Relaxed structures: ScZrAl

In ScZrAl, every Al atom was replaced by Ga, In or Sn. Each began in the structure of ScZrAl, and the atoms and the lattice relaxed within its symmetry.

ScZrAl (I4mm), relaxed in PBEsol (our DFT code):
{"group": "I4mm", "cell": {"a": 3.146, "c": 12.321}, "sites": [["Al", "2a", 0, 0, 0.3394], ["Sc", "2a", 0, 0, 0.0001], ["Zr", "2a", 0, 0, 0.6822]]}

ScZrAl (I4mm), relaxed in AM05 (VASP):
{"group": "I4mm", "cell": {"a": 3.15, "c": 12.317}, "sites": [["Al", "2a", 0, 0, 0.3394], ["Sc", "2a", 0, 0, 0], ["Zr", "2a", 0, 0, 0.6824]]}

ScZrAl (I4mm), relaxed in OFR2 (VASP):
{"group": "I4mm", "cell": {"a": 3.172, "c": 12.276}, "sites": [["Al", "2a", 0, 0, 0.3393], ["Sc", "2a", 0, 0, 0.9999], ["Zr", "2a", 0, 0, 0.6825]]}

ScZrAl (I4mm), relaxed in HSE12 (our DFT code):
{"group": "I4mm", "cell": {"a": 3.243, "c": 11.958}, "sites": [["Al", "2a", 0, 0, 0.3395], ["Sc", "2a", 0, 0, 0.0015], ["Zr", "2a", 0, 0, 0.6807]]}

ScZrGa (I4mm), relaxed in AM05 (VASP):
{"group": "I4mm", "cell": {"a": 3.18, "c": 11.813}, "sites": [["Ga", "2a", 0, 0, 0.3407], ["Sc", "2a", 0, 0, 0.9967], ["Zr", "2a", 0, 0, 0.6844]]}

ScZrGa (I4mm), relaxed in r2SCAN (VASP):
{"group": "I4mm", "cell": {"a": 3.238, "c": 11.77}, "sites": [["Ga", "2a", 0, 0, 0.3409], ["Sc", "2a", 0, 0, 0.9967], ["Zr", "2a", 0, 0, 0.6841]]}

ScZrGa (I4mm), relaxed in OFR2 (VASP):
{"group": "I4mm", "cell": {"a": 3.21, "c": 11.709}, "sites": [["Ga", "2a", 0, 0, 0.3409], ["Sc", "2a", 0, 0, 0.9965], ["Zr", "2a", 0, 0, 0.6843]]}

ScZrGa (I4mm), relaxed in HSE12 (our DFT code):
{"group": "I4mm", "cell": {"a": 3.245, "c": 11.726}, "sites": [["Ga", "2a", 0, 0, 0.3407], ["Sc", "2a", 0, 0, 0.9986], ["Zr", "2a", 0, 0, 0.6824]]}

ScZrGa (I4mm), relaxed in HSE06 (our DFT code):
{"group": "I4mm", "cell": {"a": 3.243, "c": 11.752}, "sites": [["Ga", "2a", 0, 0, 0.3406], ["Sc", "2a", 0, 0, 0.9984], ["Zr", "2a", 0, 0, 0.6827]]}

ScZrIn (I4mm), relaxed in AM05 (VASP):
{"group": "I4mm", "cell": {"a": 3.287, "c": 12.334}, "sites": [["In", "2a", 0, 0, 0.341], ["Sc", "2a", 0, 0, 0.0058], ["Zr", "2a", 0, 0, 0.6749]]}

ScZrIn (I4mm), relaxed in r2SCAN (VASP):
{"group": "I4mm", "cell": {"a": 3.348, "c": 12.293}, "sites": [["In", "2a", 0, 0, 0.3413], ["Sc", "2a", 0, 0, 0.0059], ["Zr", "2a", 0, 0, 0.6745]]}

ScZrIn (I4mm), relaxed in OFR2 (VASP):
{"group": "I4mm", "cell": {"a": 3.309, "c": 12.299}, "sites": [["In", "2a", 0, 0, 0.3412], ["Sc", "2a", 0, 0, 0.0056], ["Zr", "2a", 0, 0, 0.6749]]}

ScZrIn (I4mm), relaxed in HSE12 (our DFT code):
{"group": "I4mm", "cell": {"a": 3.372, "c": 12.124}, "sites": [["In", "2a", 0, 0, 0.3414], ["Sc", "2a", 0, 0, 0.0072], ["Zr", "2a", 0, 0, 0.6731]]}

ScZrIn (I4mm), relaxed in HSE06 (our DFT code):
{"group": "I4mm", "cell": {"a": 3.363, "c": 12.18}, "sites": [["In", "2a", 0, 0, 0.3411], ["Sc", "2a", 0, 0, 0.0068], ["Zr", "2a", 0, 0, 0.6738]]}

ScZrSn (I4mm), unstable to distortion according to a learned potential, relaxed in AM05 (VASP):
{"group": "I4mm", "cell": {"a": 3.717, "c": 9.425}, "sites": [["Sc", "2a", 0, 0, 0.0041], ["Sn", "2a", 0, 0, 0.34], ["Zr", "2a", 0, 0, 0.6776]]}

ScZrSn (I4mm), unstable to distortion according to a learned potential, relaxed in OFR2 (VASP) (doubtful: it relaxed to a cell whose proportions differ from the given one's by over 8%):
{"group": "I4mm", "cell": {"a": 3.623, "c": 10.142}, "sites": [["Sc", "2a", 0, 0, 0.0047], ["Sn", "2a", 0, 0, 0.3418], ["Zr", "2a", 0, 0, 0.6752]]}

ScZrGa (I4mm), held on the lattice of ScZrAl, relaxed in PBEsol (our DFT code):
{"group": "I4mm", "cell": {"a": 3.147, "c": 12.315}, "sites": [["Ga", "2a", 0, 0, 0.3401], ["Sc", "2a", 0, 0, 0.9963], ["Zr", "2a", 0, 0, 0.6853]]}

ScZrGa (I4mm), held on the lattice of ScZrAl, relaxed in AM05 (VASP):
{"group": "I4mm", "cell": {"a": 3.15, "c": 12.316}, "sites": [["Ga", "2a", 0, 0, 0.34], ["Sc", "2a", 0, 0, 0.9963], ["Zr", "2a", 0, 0, 0.6855]]}

ScZrGa (I4mm), held on the lattice of ScZrAl, relaxed in r2SCAN (VASP):
{"group": "I4mm", "cell": {"a": 3.19, "c": 12.364}, "sites": [["Ga", "2a", 0, 0, 0.34], ["Sc", "2a", 0, 0, 0.9962], ["Zr", "2a", 0, 0, 0.6854]]}

ScZrGa (I4mm), held on the lattice of ScZrAl, relaxed in OFR2 (VASP):
{"group": "I4mm", "cell": {"a": 3.169, "c": 12.297}, "sites": [["Ga", "2a", 0, 0, 0.3401], ["Sc", "2a", 0, 0, 0.9962], ["Zr", "2a", 0, 0, 0.6855]]}

ScZrGa (I4mm), held on the lattice of ScZrAl, relaxed in HSE12 (our DFT code):
{"group": "I4mm", "cell": {"a": 3.241, "c": 11.969}, "sites": [["Ga", "2a", 0, 0, 0.3402], ["Sc", "2a", 0, 0, 0.9988], ["Zr", "2a", 0, 0, 0.6827]]}

ScZrGa (I4mm), held on the lattice of ScZrAl, relaxed in HSE06 (our DFT code):
{"group": "I4mm", "cell": {"a": 3.237, "c": 12.016}, "sites": [["Ga", "2a", 0, 0, 0.3401], ["Sc", "2a", 0, 0, 0.9985], ["Zr", "2a", 0, 0, 0.6831]]}
